Li16Hf6Fe7 (Fm-3m)

The starting structure is that of Hf6Rh7Ga16 (Fm-3m), with Rh replaced by Fe, and Ga replaced by Li.

Method
VASP relaxed the atoms and the lattice in PBE, with PBE PAW potentials (Li_sv, Fe_pv, Hf_pv), a 520 eV cutoff, Gaussian smearing of 0.1 eV and 4×4×4 k-points along the computed cell's own vectors. The spins are collinear and spin–orbit coupling is left out, so no moment has an orbital part. An atom's moment is the part within a sphere round it, so the atoms' moments needn't add up to the cell's. In a test, such moments on V to Ni lay typically 0.2 to 0.4 μB from measured ordered moments. In a test, a search of spin orders like the one below ended with antiparallel spins for three in four known antiferromagnets, and with parallel ones for seven in eight ferromagnets.

Computing times, on virtual CPUs of a shared server
Method | k-points | Work | Runs | Total CPU time
PBE (VASP) | 4×4×4 | 1 cell of 29 atoms, relaxed | 5 | 3.9 h
A total includes any relaxation, mostly from another method's geometry, and further runs for band edges, spin states, other properties or references, whose cells and meshes can differ.

A machine-learned potential finds that the relaxed structure, once disturbed, distorts and gains about 147 meV per atom or more. The PBE formation energy is against the pure elements, each relaxed by the same method, and has no fitted corrections. In a test on known compounds, such values lay typically 0.05 eV per atom from measured enthalpies, and over 0.18 in one case of ten.

Structure
The crystal is cubic, Fm-3m (No. 225), with a = 12.098 Å. These and the sites are of the conventional cell, and the computed one has 29 atoms.

Element | Site | Position | Spin moment in PBE (μB)
Li | 32f | 0.1189, 0.1189, 0.1189 | −0.02
Li | 32f | 0.1722, 0.1722, 0.3278 | −0.02
Fe | 4a | 0, 0, 0 | 2.81
Fe | 24d | 0, 1/4, 1/4 | 2.47
Hf | 24e | 0, 0, 0.3092 | −0.20

Results
Net spin moment of the 29-atom cell: PBE gives 13.97 μB
Formation energy: PBE gives 0.418 eV/atom
Volume: PBE gives 15.26 Å³ per atom

In PBE the state given has parallel spins, and no gap or one of under 0.1 eV. Its spins started with sizes of 3 μB on Fe. The crystal was first relaxed from a start with parallel spins, and two other patterns of signs were then tried at that geometry. The first state is the one given. The nearest other had antiparallel spins that don't cancel, with a net moment of 9.73 μB for this cell, and lay 26 meV per atom of Fe above it. An order that wasn't tried may lie lower. The relaxation kept the symmetry of the atoms and their starting spins. Any distortions of under 0.02 Å were then averaged out.

As the formation energy is positive, the crystal is unstable against its elements in this method.